Relaxed structures: Ba4AgZn

In Ba4AgZn, one Zn atom in 4 was replaced by Mg, Al or Cd. All runs used one cell of 24 atoms, in which the atoms and the lattice relaxed.

Mg substituting for Zn in Ba4AgZn (P4/mmm), 1 in 4, relaxed in r2SCAN:
{"group": "I4/mmm", "cell": {"a": 8.361, "c": 30.524}, "sites": [["Ag", "8f", 0.25, 0.25, 0.25], ["Ba", "4e", 0, 0, 0.1892], ["Ba", "4e", 0, 0, 0.3155], ["Ba", "8g", 0, 0.5, 0.1872], ["Ba", "16m", 0.2426, 0.2426, 0.0639], ["Mg", "2b", 0, 0, 0.5], ["Zn", "2a", 0, 0, 0], ["Zn", "4c", 0, 0.5, 0]]}

Mg substituting for Zn in Ba4AgZn (P4/mmm), 1 in 4, relaxed in PBEsol:
{"group": "I4/mmm", "cell": {"a": 8.186, "c": 29.234}, "sites": [["Ag", "8f", 0.25, 0.25, 0.25], ["Ba", "4e", 0, 0, 0.188], ["Ba", "4e", 0, 0, 0.3163], ["Ba", "8g", 0, 0.5, 0.1862], ["Ba", "16m", 0.2424, 0.2424, 0.065], ["Mg", "2b", 0, 0, 0.5], ["Zn", "2a", 0, 0, 0], ["Zn", "4c", 0, 0.5, 0]]}

Mg substituting for Zn in Ba4AgZn (P4/mmm), 1 in 4, relaxed in HSE06:
{"group": "I4/mmm", "cell": {"a": 8.466, "c": 30.595}, "sites": [["Ag", "8f", 0.25, 0.25, 0.25], ["Ba", "4e", 0, 0, 0.1879], ["Ba", "4e", 0, 0, 0.3167], ["Ba", "8g", 0, 0.5, 0.1859], ["Ba", "16m", 0.2438, 0.2438, 0.0648], ["Mg", "2b", 0, 0, 0.5], ["Zn", "2a", 0, 0, 0], ["Zn", "4c", 0, 0.5, 0]]}

Al substituting for Zn in Ba4AgZn (P4/mmm), 1 in 4, relaxed in r2SCAN:
{"group": "I4/mmm", "cell": {"a": 8.316, "c": 30.61}, "sites": [["Ag", "8f", 0.25, 0.25, 0.25], ["Al", "2b", 0, 0, 0.5], ["Ba", "4e", 0, 0, 0.187], ["Ba", "4e", 0, 0, 0.3136], ["Ba", "8g", 0, 0.5, 0.1872], ["Ba", "16m", 0.25, 0.25, 0.0623], ["Zn", "2a", 0, 0, 0], ["Zn", "4c", 0, 0.5, 0]]}

Al substituting for Zn in Ba4AgZn (P4/mmm), 1 in 4, relaxed in PBEsol:
{"group": "I4/mmm", "cell": {"a": 8.139, "c": 29.34}, "sites": [["Ag", "8f", 0.25, 0.25, 0.25], ["Al", "2b", 0, 0, 0.5], ["Ba", "4e", 0, 0, 0.1864], ["Ba", "4e", 0, 0, 0.315], ["Ba", "8g", 0, 0.5, 0.1863], ["Ba", "16m", 0.2494, 0.2494, 0.0635], ["Zn", "2a", 0, 0, 0], ["Zn", "4c", 0, 0.5, 0]]}

Al substituting for Zn in Ba4AgZn (P4/mmm), 1 in 4, relaxed in HSE06:
{"group": "I4/mmm", "cell": {"a": 8.41, "c": 30.626}, "sites": [["Ag", "8f", 0.25, 0.25, 0.25], ["Al", "2b", 0, 0, 0.5], ["Ba", "4e", 0, 0, 0.1853], ["Ba", "4e", 0, 0, 0.3146], ["Ba", "8g", 0, 0.5, 0.1858], ["Ba", "16m", 0.2479, 0.2479, 0.437], ["Zn", "2a", 0, 0, 0], ["Zn", "4c", 0, 0.5, 0]]}

Cd substituting for Zn in Ba4AgZn (P4/mmm), 1 in 4, relaxed in r2SCAN:
{"group": "I4/mmm", "cell": {"a": 8.331, "c": 30.541}, "sites": [["Ag", "8f", 0.25, 0.25, 0.25], ["Ba", "4e", 0, 0, 0.188], ["Ba", "4e", 0, 0, 0.3143], ["Ba", "8g", 0, 0.5, 0.187], ["Ba", "16m", 0.246, 0.246, 0.0631], ["Cd", "2b", 0, 0, 0.5], ["Zn", "2a", 0, 0, 0], ["Zn", "4c", 0, 0.5, 0]]}

Cd substituting for Zn in Ba4AgZn (P4/mmm), 1 in 4, relaxed in PBEsol:
{"group": "I4/mmm", "cell": {"a": 8.157, "c": 29.29}, "sites": [["Ag", "8f", 0.25, 0.25, 0.25], ["Ba", "4e", 0, 0, 0.187], ["Ba", "4e", 0, 0, 0.3151], ["Ba", "8g", 0, 0.5, 0.1861], ["Ba", "16m", 0.2459, 0.2459, 0.0641], ["Cd", "2b", 0, 0, 0.5], ["Zn", "2a", 0, 0, 0], ["Zn", "4c", 0, 0.5, 0]]}

Cd substituting for Zn in Ba4AgZn (P4/mmm), 1 in 4, relaxed in HSE06:
{"group": "I4/mmm", "cell": {"a": 8.438, "c": 30.616}, "sites": [["Ag", "8f", 0.25, 0.25, 0.25], ["Ba", "4e", 0, 0, 0.1869], ["Ba", "4e", 0, 0, 0.3156], ["Ba", "8g", 0, 0.5, 0.1858], ["Ba", "16m", 0.2465, 0.2465, 0.0641], ["Cd", "2b", 0, 0, 0.5], ["Zn", "2a", 0, 0, 0], ["Zn", "4c", 0, 0.5, 0]]}
